Crystal record: SnPbGeSi (I212121)

This crystal was built from Sn2GeSi (I212121; itself made from Si by substitution) by replacing 50% of the Sn by Pb in an ordered pattern.

How was it computed?
The geometry is from r2SCAN (our DFT code, 500 eV cutoff) under symmetry constraints. Single-point runs followed with LDA (GPAW). Values from PBEsol (our DFT code) and the machine-learned potential PET-OMAD-S follow a separate relaxation.

Computing times, on virtual CPUs of a shared AMD EPYC server
Method | k-points | One run
r2SCAN (our DFT code) | 9×9×9 | 4.2 min on 1 CPU
r2SCAN (VASP) | 9×9×9 | not given
PBEsol (our DFT code) | 9×9×9 | 2.7 min on 1 CPU
LDA (GPAW) | 9×9×9 | not given
MS1 (VASP) | 9×9×9 | not given
LAK (VASP) | 9×9×9 | not given
HISS (our DFT code) | 9×9×9 | 72 s on 16 CPUs
HSE06 (our DFT code) | 9×9×9 | 73 s on 16 CPUs
PET-OMAD-S | n/a | under 1 s on 1 CPU
One run is the wall time to compute the 8-atom cell from scratch, at fixed geometry with those k-points, plus any analysis of its bands, orbitals and charges, which differs between methods.

The density of states is a broadened average over interpolated bands, and can be 20% or more from the value at the Fermi level itself.

Where are the atoms?
The crystal is orthorhombic, I212121 (No. 24), with a = 6.163 Å, b = 6.167 Å, c = 12.211 Å. Its sites are Si 4c (0, 1/4, 0.6142); Ge 4b (1/4, 0.540, 0); Pb 4c (0, 1/4, 0.1188); Sn 4a (0.294, 0, 1/4).

What does the calculation predict?
Property | Method and value
Formation energy (eV/atom) | r2SCAN gives 0.181, PBEsol gives 0.202, PET-OMAD-S gives 0.184
Volume per atom (Å³) | r2SCAN gives 29.01, PBEsol gives 28.73, PET-OMAD-S gives 28.75
Bulk modulus (GPa) | PET-OMAD-S gives 49
Density of states within 0.4 eV of E_F (states/eV per atom) | r2SCAN gives 0.10, PBEsol gives 0.15, LDA gives 0.15

It has no band gap in r2SCAN. It has none in HSE06 either.

What is known of its stability?
At 0 K, PET-OMAD-S finds no imaginary vibration in a supercell of 64 atoms. In r2SCAN it is unstable against its elements.